Computed properties of Am2O2BrCl (P4mm)

This crystal was built from AmOCl (P4/nmm) by making a 1 + 1 superlattice of Cl and Br (100) planes.

Structure relaxed by PBEsol in the program VASP. Also run on that structure: LDA+U (VASP; U = 4 eV on Am f).

Computing times, on virtual CPUs of a shared Intel Xeon server
Method | k-points | One run
PBEsol (VASP) | 10×10×6 | 5.5 min on 2 CPUs
LDA+U (VASP) | 10×10×6 | 4.9 min on 2 CPUs
r2SCAN (VASP) | 10×10×6 | 6.9 min on 8 CPUs
TM (VASP) | 10×10×6 | 9.1 min on 4 CPUs
HSE06 (VASP) | 5×5×3 | 13 min on 16 CPUs
One run is the wall time to compute the 6-atom cell from scratch, at fixed geometry with those k-points, plus any analysis of its bands, orbitals and charges, which differs between methods.

The formation energy's elemental references include fcc Am and the Br2 molecule. Spin-orbit coupling leaves real trivalent Am with no net moment, so Am's spin moment doesn't compare with a measured moment. A false metallic state tends to favour parallel spins. Real UO2, for one, is an antiferromagnet, and NpO2 and PuO2 have no ordered moment. Spin-orbit coupling is left out of the properties listed below, though it is strong in a 5f shell. Spin-orbit coupling splits 5f bands by about 1 eV, so the gaps, masses and densities of states of a method without it are rough. PBEsol: Without a Hubbard U, the 5f levels lie too near the Fermi level, and PBEsol's volumes for magnetic 5f compounds are typically 4 to 5% below the measured ones. LDA+U: A partly filled 5f shell can settle in one of several states, which need not be the lowest, nor the same in every cell. Bulk Am2O2BrCl (1 + 1 superlattice) was computed with parallel spins. At its relaxed geometry under PBEsol, the lower of two antiparallel starts ends about 95 meV per magnetic atom higher, and no other order was tried.

data_Am2O2BrCl
_symmetry_space_group_name_H-M 'P4mm'
_symmetry_Int_Tables_number 99
_cell_length_a 3.931
_cell_length_b 3.931
_cell_length_c 7.082
_cell_angle_alpha 90
_cell_angle_beta 90
_cell_angle_gamma 90
loop_
_atom_site_label
_atom_site_fract_x
_atom_site_fract_y
_atom_site_fract_z
O1 0 0.5 0.0036
Br1 0 0 0.6266
Cl1 0.5 0.5 0.3534
Am1 0 0 0.173
Am2 0.5 0.5 0.8398

Property | PBEsol | LDA+U
Band gap (eV) | n/a | 1.65
Formation energy (eV/atom) | −2.734 | n/a
Spin moment per atom (μB) | 2.00 | 2.00
Volume per atom (Å³) | 18.24 | n/a

r2SCAN in the program VASP disagrees on the volume per atom, giving 19.53 Å³.